Relaxed structures: FeGaGe

In FeGaGe, one Ge atom in 12 was replaced by Al, Si or Sn. All runs used one cell of 36 atoms, in which the atoms and the lattice relaxed.

FeGaGe (Fddd), spin-polarized, relaxed in PBEsol:
{"group": "Fddd", "origin": 2, "cell": {"a": 4.729, "b": 8.543, "c": 16.37}, "sites": [["Fe", "16g", 0.125, 0.125, 0.4979], ["Ga", "16f", 0.125, 0.2864, 0.625], ["Ge", "16g", 0.125, 0.125, 0.0446]]}

Al substituting for Ge in FeGaGe (Fddd), 1 in 12, spin-polarized, relaxed in PBEsol:
36
Lattice="7.1215 4.263 0 -7.1193 4.2594 0 0.0011 4.2612 8.1716" pbc="T T T"
Ga 0.003 2.884 0.016
Ga -4.748 5.637 0.016
Ge 2.36 4.228 1.348
Ge -2.372 4.261 1.308
Ge 0.016 8.556 1.348
Fe -1.219 2.141 2.001
Fe -3.525 6.381 2.001
Fe 1.188 6.392 2.007
Fe -4.724 4.239 2.072
Fe -0.02 4.282 2.072
Fe 4.748 4.262 2.076
Al 1.187 2.131 2.722
Ge -1.177 6.403 2.772
Ge 3.553 6.382 2.772
Ga -1.152 3.486 4.079
Ga -3.593 5.035 4.079
Ga 1.189 5.002 4.082
Ga -3.573 7.761 4.078
Ga 1.187 7.783 4.082
Ga -1.17 9.282 4.078
Ge -5.932 6.39 5.408
Ge -1.184 6.39 5.399
Ge 3.561 6.394 5.399
Fe -4.738 8.53 6.105
Fe -0.005 8.514 6.105
Fe 4.749 8.524 6.077
Fe -3.55 6.396 6.17
Fe 1.188 6.392 6.166
Fe -1.192 10.647 6.17
Ge 0 4.258 6.862
Ge -2.371 8.522 6.856
Ge 2.377 8.526 6.862
Ga -4.747 7.138 8.17
Ga 4.753 7.154 8.166
Ga 0.004 9.906 8.17
Ga 4.745 9.894 8.166

Al substituting for Ge in FeGaGe (Fddd), 1 in 12, spin-polarized, relaxed in r2SCAN (doubtful):
36
Lattice="7.2401 4.2933 0 -7.231 4.2782 0 0.0045 4.2857 8.275" pbc="T T T"
Ga 0.006 2.898 0.019
Ga -4.821 5.669 0.019
Ge 2.396 4.244 1.342
Ge -2.407 4.283 1.304
Ge 0.029 8.616 1.342
Fe -1.236 2.15 2.024
Fe -3.579 6.417 2.024
Fe 1.213 6.43 2.033
Fe -4.797 4.263 2.1
Fe -0.018 4.303 2.1
Fe 4.828 4.291 2.101
Al -6.023 6.422 2.774
Ge -1.193 6.436 2.834
Ge 3.619 6.424 2.834
Ga -1.15 3.494 4.131
Ga 1.219 5.022 4.129
Ga -3.664 5.072 4.131
Ga -3.631 7.804 4.125
Ga 1.206 7.837 4.129
Ga -1.174 9.334 4.125
Ge -1.198 6.418 5.44
Ge 3.624 6.442 5.44
Ge -6.023 6.422 5.455
Fe -3.601 6.431 6.25
Fe 1.213 6.43 6.242
Fe -4.802 8.58 6.183
Fe -0.003 8.558 6.183
Fe 4.833 8.576 6.153
Fe -1.205 10.707 6.25
Ge 0.007 4.282 6.978
Ge -2.403 8.569 6.967
Ge 2.418 8.578 6.978
Ga -4.819 7.176 8.273
Ga 4.837 7.195 8.27
Ga 0.013 9.962 8.273
Ga 4.828 9.958 8.27

Si substituting for Ge in FeGaGe (Fddd), 1 in 12, spin-polarized, relaxed in PBEsol:
36
Lattice="7.0772 4.2709 0 -7.0701 4.2589 0 0.0036 4.2649 8.1764" pbc="T T T"
Ga -4.722 2.886 0.001
Ga 4.718 2.892 0.008
Ga 0.013 5.639 0.001
Ga 4.721 5.645 0.008
Ge -2.354 4.263 1.325
Ge 2.355 4.251 1.33
Ge 0.014 8.545 1.33
Fe -1.143 2.126 2.02
Fe -3.565 6.4 2.02
Fe 1.184 6.398 2.014
Fe 0.019 4.243 2.087
Fe -4.728 4.283 2.087
Fe 4.719 4.269 2.082
Si -5.889 6.392 2.732
Ge -1.177 6.394 2.771
Ge 3.546 6.402 2.771
Ga -1.165 3.502 4.092
Ga -3.544 5.023 4.092
Ga 1.185 5.017 4.089
Ga -3.538 7.771 4.088
Ga 1.183 7.779 4.089
Ga -1.163 9.285 4.088
Ge -5.889 6.392 5.326
Ge -1.175 6.392 5.403
Ge 3.544 6.404 5.403
Fe -4.707 8.525 6.099
Fe 0.006 8.53 6.099
Fe 4.723 8.534 6.1
Fe -3.534 6.394 6.17
Fe 1.184 6.398 6.164
Fe -1.168 10.661 6.17
Ge 0.009 4.255 6.865
Ge -2.351 8.528 6.864
Ge 2.359 8.541 6.865
Ga 0.006 7.151 8.173
Ga -4.708 9.904 8.173

Si substituting for Ge in FeGaGe (Fddd), 1 in 12, spin-polarized, relaxed in r2SCAN (doubtful):
36
Lattice="7.1923 4.2906 0 -7.1867 4.2813 0 0.0028 4.286 8.2879" pbc="T T T"
Ga -4.802 2.902 0.001
Ga 4.795 2.902 0.008
Ga 0.015 5.667 0.001
Ga 4.796 5.676 0.008
Ge -2.394 4.284 1.323
Ge 2.391 4.266 1.321
Ge 0.014 8.594 1.321
Fe -1.162 2.134 2.049
Fe -3.625 6.435 2.049
Fe 1.202 6.43 2.043
Fe -4.812 4.309 2.115
Fe 0.024 4.26 2.115
Fe 4.796 4.289 2.109
Si -5.987 6.425 2.803
Ge -1.199 6.419 2.833
Ge 3.604 6.44 2.833
Ga -1.182 3.521 4.146
Ga -3.605 5.047 4.146
Ga 1.205 5.039 4.145
Ga -3.597 7.812 4.144
Ga 1.2 7.82 4.145
Ga -1.185 9.329 4.144
Ge -5.987 6.425 5.363
Ge -1.197 6.425 5.448
Ge 3.602 6.435 5.448
Fe 1.202 6.43 6.248
Fe -4.788 8.567 6.182
Fe 0.007 8.574 6.182
Fe 4.799 8.575 6.183
Fe -3.596 6.424 6.252
Fe -1.185 10.717 6.252
Ge 0.01 4.277 6.988
Ge -2.391 8.57 6.987
Ge 2.395 8.582 6.988
Ga 0.002 7.185 8.285
Ga -4.784 9.956 8.285

Sn substituting for Ge in FeGaGe (Fddd), 1 in 12, spin-polarized, relaxed in PBEsol:
36
Lattice="7.1426 4.2806 0 -7.1503 4.2936 0 -0.0039 4.2871 8.2015" pbc="T T T"
Ga -4.748 2.902 0.002
Ga -0.019 2.911 0.004
Ga -4.753 5.668 0.004
Ga -0.024 5.676 0.002
Ge -2.386 4.289 1.303
Ge 2.393 4.325 1.291
Ge -0.023 8.534 1.291
Fe -1.266 2.155 1.997
Fe -3.506 6.423 1.997
Fe 1.185 6.43 2.011
Fe -4.736 4.244 2.073
Fe -0.036 4.334 2.073
Fe 4.76 4.283 2.076
Sn -5.961 6.436 2.806
Ge -1.185 6.44 2.793
Ge 3.556 6.419 2.793
Ga -1.214 3.532 4.092
Ga -3.558 5.046 4.092
Ga 1.186 5.053 4.103
Ga -3.559 7.818 4.105
Ga 1.184 7.806 4.103
Ga -1.22 9.334 4.105
Ge -1.195 6.44 5.424
Ge 3.565 6.42 5.424
Ge 1.181 10.717 5.553
Fe -4.77 8.583 6.123
Fe -0.01 8.57 6.123
Fe 4.757 8.57 6.107
Fe -3.571 6.436 6.186
Fe 1.185 6.43 6.195
Fe -1.209 10.716 6.186
Ge -0.013 4.303 6.871
Ge -2.39 8.576 6.878
Ge 2.384 8.556 6.871
Ga 4.759 7.189 8.184
Ga 4.754 9.951 8.184

Sn substituting for Ge in FeGaGe (Fddd), 1 in 12, spin-polarized, relaxed in r2SCAN (doubtful):
36
Lattice="7.2911 4.2992 0 -7.2977 4.3099 0 -0.0033 4.3045 8.3259" pbc="T T T"
Ga -4.846 2.905 0.003
Ga -0.016 2.918 0.003
Ga -4.854 5.695 0.003
Ga -0.024 5.708 0.003
Ge -2.435 4.306 1.285
Ge 2.444 4.346 1.287
Ge -0.023 8.566 1.287
Fe -1.284 2.17 2.025
Fe -3.586 6.443 2.025
Fe 1.211 6.456 2.043
Fe -4.823 4.263 2.104
Fe -0.047 4.35 2.104
Fe 4.86 4.301 2.106
Ge 3.632 6.443 2.864
Sn -6.084 6.461 2.867
Ge -1.21 6.469 2.864
Ga -1.243 3.549 4.155
Ga -3.626 5.064 4.155
Ga 1.215 5.069 4.16
Ga 1.206 7.843 4.16
Ga -3.633 7.856 4.163
Ga -1.243 9.366 4.163
Ge 3.639 6.45 5.478
Ge -1.217 6.462 5.478
Ge 1.208 10.76 5.631
Fe -4.862 8.62 6.216
Fe -0.014 8.602 6.216
Fe 4.856 8.606 6.201
Fe -3.639 6.464 6.28
Fe 1.211 6.456 6.289
Fe -1.238 10.758 6.28
Ge -0.015 4.323 7.004
Ge -2.438 8.611 7.007
Ge 2.436 8.589 7.004
Ga 4.863 7.215 8.312
Ga 4.85 9.996 8.312
